Computed properties of VAlN2 (P-4m2)

This crystal was built from TiAlN2 (P-4m2; itself made from GaAlN2 by substitution) by replacing Ti by V.

How was it computed?
We optimised the atoms and lattice with plane-wave PBEsol in our DFT code, keeping the symmetry. We then ran r2SCAN (VASP) and all-electron LDA (FLEUR) on the result. For comparison we relaxed it with the machine-learned potential MACE-MPA-0.

Computing times, on virtual CPUs of a shared Intel Xeon (Granite Rapids) server
Method | k-points | One run
PBEsol (our DFT code) | 12×12×8 | 1.9 min on 1 CPU
LDA (FLEUR) | 12×12×8 | not given
r2SCAN (VASP) | 12×12×8 | not given
MACE-MPA-0 | n/a | under 1 s on 1 CPU
One run is the wall time to compute the 4-atom cell from scratch, at fixed geometry with those k-points, plus any analysis of its bands, orbitals and charges, which differs between methods.

The density of states is a broadened average over interpolated bands, and can be 20% or more from the value at the Fermi level itself. The Fermi velocity is from interpolated bands, which at times puts it 10 to 20% too low. Bulk VAlN2 was computed with parallel spins. At its relaxed geometry under PBEsol, the lower of two antiparallel starts ends about 30 meV per magnetic atom higher, and no other order was tried.

Where are the atoms?
{"space_group": "P-4m2 (No. 115)", "abc_angstrom": [3.121, 3.121, 4.438], "angles": [90, 90, 90], "sites": [["N", "2g", 0, 0.5, 0.2553], ["Al", "1c", 0.5, 0.5, 0.5], ["V", "1a", 0, 0, 0]]}

What is known of its stability?
At 0 K, PBEsol finds no imaginary vibration at the zone centre.

What does the calculation predict?
Property | PBEsol | MACE-MPA-0 | r2SCAN | LDA
Formation energy (eV/atom) | −0.972 | −0.956 | n/a | n/a
Spin moment per atom (μB) | 0.40 | n/a | 0.50 | 0.30
Volume per atom (Å³) | 10.81 | 11.02 | n/a | n/a
Bulk modulus (GPa) | 177 | 155 | n/a | n/a
Density of states at E_F (states/eV per atom) | 0.66 | n/a | 0.27 | 0.77
Shear modulus (GPa) | 61 | 42 | n/a | n/a
Debye temperature from elasticity (K) | 587 | 490 | n/a | n/a
Highest phonon at Γ (cm⁻¹) | 615 | 602 | n/a | n/a
Mean Fermi velocity (10⁵ m/s) | 1.9 | n/a | 1.7 | 2.1

It has no band gap in PBEsol, and the states at the Fermi level are mainly V d.